Relaxed structures from a DFT study of Ca on In's site in InP (F-43m)

They can include metastable forms and reference structures, such as a clean host or a free molecule. Learned potentials proposed many of the starting structures, and made any amorphous part.

A periodic cell (CaIn26P27, charge +1), relaxed in DD-RSH-CAM:
54
Lattice="-8.8286 0 8.8286 0 8.8286 8.8286 -8.8286 8.8286 0" pbc="T T T"
In -2.623 2.779 0.176
Ca -8.141 7.87 0.69
P -7.5 7.431 4.235
P -10.357 10.356 4.347
P -4.468 4.5 4.358
In -3.27 8.591 5.561
In -5.945 6.04 5.738
In -3.007 2.99 5.817
In -0.021 5.853 5.849
In -8.903 8.89 5.822
In -5.914 11.796 5.919
In -8.663 2.77 6.209
P -7.331 4.63 7.298
P -10.334 7.396 7.321
P -7.406 10.306 7.33
P -13.305 10.353 7.294
P -10.349 13.243 7.308
P -4.458 7.389 7.377
P -9.338 1.353 8.333
In -5.875 3.114 8.705
In -2.982 5.848 8.81
In -8.825 6.02 8.831
In -11.832 8.889 8.752
In -5.907 8.924 8.839
In -8.862 11.808 8.795
P -16.583 10.682 9.895
P -13.425 7.436 10.155
P -10.358 4.637 10.33
P -7.33 7.421 10.328
P -10.326 10.305 10.251
P -4.382 10.306 10.324
P -13.273 13.227 10.311
P -7.392 13.293 10.263
P -10.482 15.961 10.473
In -14.882 9.007 11.606
In -11.923 6.046 11.711
In -11.738 11.793 11.744
In -5.917 11.808 11.743
In -8.943 3.117 11.776
In -5.875 5.918 11.782
In -8.819 8.923 11.751
In -11.812 17.601 11.802
In -9.011 14.485 11.918
P -13.372 10.363 13.115
P -10.284 7.391 13.2
P -16.175 13.232 13.216
P -7.335 10.305 13.277
P -13.186 16.11 13.296
P -10.264 12.947 13.486
In -14.682 17.598 14.669
In -11.731 14.609 14.754
P -16.014 15.966 16.005
P -12.999 12.948 16.223
In -14.568 14.488 17.473

A periodic cell (CaIn26P27, charge +3), relaxed in DD-RSH-CAM:
54
Lattice="-8.8286 0 8.8286 0 8.8286 8.8286 -8.8286 8.8286 0" pbc="T T T"
In -2.643 2.78 0.143
In -6.2 8.789 2.632
In -5.901 3.121 2.928
In -3.032 0.203 3.085
P -7.48 7.393 4.35
P -4.415 4.555 4.411
P -10.304 10.437 4.473
In -3.332 8.607 5.499
In -5.735 0.198 5.796
In -5.918 6.015 5.838
In -2.911 3.156 5.913
In -8.884 8.879 5.884
In -5.903 11.729 5.854
In -11.697 5.759 5.961
In -8.686 2.772 6.189
P -7.337 4.568 7.338
P -10.317 7.373 7.34
P -7.408 10.347 7.349
P -4.452 7.451 7.401
P -13.178 10.438 7.351
P -10.244 13.456 7.413
P -9.407 1.263 8.258
In -5.942 3.019 8.753
In -8.814 5.99 8.843
In -11.771 8.88 8.775
In -8.841 11.848 8.816
In -3.078 5.907 8.894
In -5.926 8.955 8.854
Ca -8.648 16.323 9.015
P -16.639 10.42 9.84
P -13.31 7.398 10.178
P -7.412 13.408 10.245
P -10.319 4.571 10.321
P -7.34 7.436 10.316
P -10.305 10.347 10.252
P -4.436 10.389 10.329
P -13.32 13.18 10.329
P -10.688 15.928 10.789
In -8.9 3.019 11.71
In -5.911 5.919 11.745
In -11.82 6.019 11.737
In -8.8 8.955 11.733
In -11.802 11.727 11.757
In -8.957 14.501 12.041
P -13.512 10.253 12.975
P -10.257 7.454 13.207
P -7.322 10.386 13.223
P -16.159 13.184 13.165
P -13.185 16.055 13.293
P -10.309 12.899 13.475
In -8.765 5.911 14.579
P -15.704 15.937 15.801
P -13.016 12.903 16.177
In -14.45 14.507 17.53

A periodic cell (CaIn26P27, charge +2, net moment 1 μB), relaxed in DD-RSH-CAM:
54
Lattice="-8.8286 0 8.8286 0 8.8286 8.8286 -8.8286 8.8286 0" pbc="T T T"
In -2.653 2.803 0.154
In -5.897 3.025 2.93
In -3.006 0.071 3.034
P -7.477 7.401 4.324
P -4.437 4.514 4.389
P -10.323 10.388 4.408
In -3.305 8.599 5.524
In -5.791 0.076 5.82
In -5.913 6.01 5.808
In -2.963 3.048 5.861
In -11.722 5.788 5.935
In -8.891 8.882 5.861
In -5.907 11.756 5.881
In -8.676 2.802 6.176
P -7.33 4.597 7.336
P -10.324 7.387 7.333
P -7.393 10.318 7.34
P -13.244 10.391 7.331
P -4.439 7.419 7.394
P -10.302 13.313 7.354
P -9.376 1.377 8.285
In -5.899 3.065 8.746
In -3.013 5.861 8.833
In -8.815 6.017 8.841
In -11.794 8.884 8.765
In -5.909 8.927 8.848
In -8.85 11.803 8.806
Ca -8.436 16.574 9.21
P -16.606 10.545 9.87
P -13.335 7.405 10.177
P -10.321 4.597 10.326
P -7.326 7.428 10.33
P -10.315 10.319 10.263
P -4.401 10.338 10.324
P -13.288 13.218 10.325
P -7.395 13.315 10.26
P -10.597 15.896 10.668
In -14.955 8.85 11.533
In -11.851 6.011 11.74
In -8.807 8.927 11.747
In -8.906 3.062 11.751
In -5.884 5.923 11.772
In -11.774 11.756 11.751
In -8.93 14.48 11.991
P -13.454 10.295 13.03
P -10.265 7.42 13.214
P -16.161 13.217 13.195
P -7.332 10.339 13.255
P -13.19 16.101 13.295
P -10.296 12.945 13.468
In -8.827 5.859 14.638
P -15.809 15.888 15.875
P -13.017 12.943 16.189
In -14.492 14.478 17.555
